In2VAsO8 (Amm2)

In2VAsO8 was derived from InVO4 (Cmcm) by replacing 50% of the V by As in an ordered pattern.

How was it computed?
VASP relaxed the cell in r2SCAN, with PBE PAW potentials (O, V_sv, As, In_d), a 520 eV cutoff, Gaussian smearing of 0.02 eV. That geometry also served for the hybrid HSE06 (VASP).

Computing times, on virtual CPUs of a shared Intel Xeon server
Method | k-points | One run
r2SCAN (VASP) | 5×5×4 | 5.5 min on 1 CPU
r2SCAN+rVV10 (VASP) | 5×5×4 | 6.3 min on 1 CPU
TM (VASP) | 5×5×4 | 10 min on 4 CPUs
HSE06 (VASP) | 3×3×2 | 6.1 min on 4 CPUs
DD-RSH-CAM (VASP) | 3×3×2 | 8.8 min on 4 CPUs
One run is the wall time to compute the 12-atom cell from scratch, at fixed geometry with those k-points, plus any analysis of its bands, orbitals and charges, which differs between methods. One run of DD-RSH-CAM (VASP) leaves out the run for its permittivity.

For the thermal conductivity, force constants were fitted to randomly displaced supercells, with k-meshes of their own, for the phonons' Boltzmann equation with three-phonon, four-phonon and isotope scattering. The crystal is perfect, ordered and at its 0 K volume, and conduction and scattering by electrons are left out. With r2SCAN or PBEsol, half of about 90 measured crystals came within a fifth and nine in ten within a factor of 2, not counting the softest and most anharmonic, for which no value is given. Where no program gave Born charges under r2SCAN, PBEsol's were used, which in eleven tests changed a value by up to 4%. A random alloy can conduct several times less than an ordered one, and tens of times less if its masses differ widely. A learned potential lacks long-range dipole forces, and is typically 10 to 25% from DFT.

Where are the atoms?
data_In2VAsO8
_symmetry_space_group_name_H-M 'Amm2'
_symmetry_Int_Tables_number 38
_cell_length_a 6.766
_cell_length_b 5.674
_cell_length_c 8.379
_cell_angle_alpha 90
_cell_angle_beta 90
_cell_angle_gamma 90
loop_
_atom_site_label
_atom_site_fract_x
_atom_site_fract_y
_atom_site_fract_z
O1 0.2114 0 0.7492
O2 0.2956 0 0.2482
O3 0 0.2522 0.0246
O4 0.5 0.258 0.4769
As1 0 0 0.6454
V1 0.5 0 0.3598
In1 0.2513 0 0.9985

What is known of its stability?
At 0 K, r2SCAN finds no imaginary vibration at the zone centre.

What does the calculation predict?
Band gap (eV): r2SCAN gives 2.96, HSE06 gives 4.10
Formation energy (eV/atom): r2SCAN gives −1.960
Volume per atom (Å³): r2SCAN gives 13.40
Mean lattice thermal conductivity at 300 K (W/(m K)): r2SCAN gives 9.9

In r2SCAN the gap is indirect; the valence edge is mainly O p; the conduction edge is mainly In s and O s. The hybrid DD-RSH-CAM in the program VASP disagrees on the band gap, giving 5.61 eV.